Crystal record: IrCd2 (Fm-3m)

This crystal was built from IrIn2 (Fm-3m) by replacing In by Cd.

Method
r2SCAN: meta-GGA DFT (VASP), gave the structure
HSE06: hybrid DFT (VASP), relaxed for itself
PBEsol: plane-wave DFT (VASP), relaxed for itself

Computing times, on virtual CPUs of a shared Intel Xeon server
Method | k-points | One run
r2SCAN (VASP) | 10×10×10 | 64 s on 1 CPU
PBEsol (VASP) | 10×10×10 | 24 s on 1 CPU
SCAN (VASP) | 10×10×10 | 2.5 min on 1 CPU
HSE06 (VASP) | 8×8×8 | 3.7 min on 16 CPUs
N12-SX (VASP) | 8×8×8 | 4.3 min on 16 CPUs
One run is the wall time to compute the 3-atom cell from scratch, at fixed geometry with those k-points, plus any analysis of its bands, orbitals and charges, which differs between methods. HSE06 (VASP) takes its exact exchange from every second k-point along each axis. N12-SX (VASP) takes its exact exchange from every second k-point along each axis.

The thermal expansion is from quasi-harmonic theory to first order, for the perfect crystal. Against 74 measured crystals, r2SCAN's mean coefficient was typically 10% off, and one time in ten 30% or more. PBEsol's was no worse, at 9% and 21%. The phonons were computed in supercells, with k-meshes of their own and a smearing of 0.3 eV. The learned potential's expansion is only a rough guide: typically 10% off PBEsol's, and at times a third or more. A metal's electrons add a small part, which the learned potential leaves out. The heat capacity is that of harmonic phonons and any free electrons at the static lattice, with the work of expansion. Against 65 measured crystals, the heat capacity in r2SCAN or PBEsol was typically 1.5% off, and one time in ten 5% or more. HSE06 tends to make a metal's bands too wide and its moments too large, so a GGA is often nearer to measurement.

Properties
Method | Formation energy (eV/atom) | Volume per atom (Å³) | Mean linear thermal expansion coefficient at 300 K (10⁻⁶/K) | Heat capacity at constant pressure at 300 K (J/(K·mol of atoms))
r2SCAN | 0.261 | 21.23 | 10.35 | 25.0
HSE06 | 0.296 | 21.37 | n/a | n/a
PBEsol | 0.367 | 20.75 | 9.97 | 24.9

It has no band gap in r2SCAN. It has none in HSE06 or N12-SX either.

Stability
At 0 K, r2SCAN finds no imaginary vibration at the zone centre. In r2SCAN it is unstable against its elements.

Structure
The crystal is cubic (Fm-3m). Its primitive cell in extended XYZ format, in Å:
3
Lattice="0 3.1695 3.1695 3.1695 0 3.1695 3.1695 3.1695 0" pbc="T T T"
Cd 1.585 1.585 1.585
Cd 4.754 4.754 4.754
Ir 0 0 0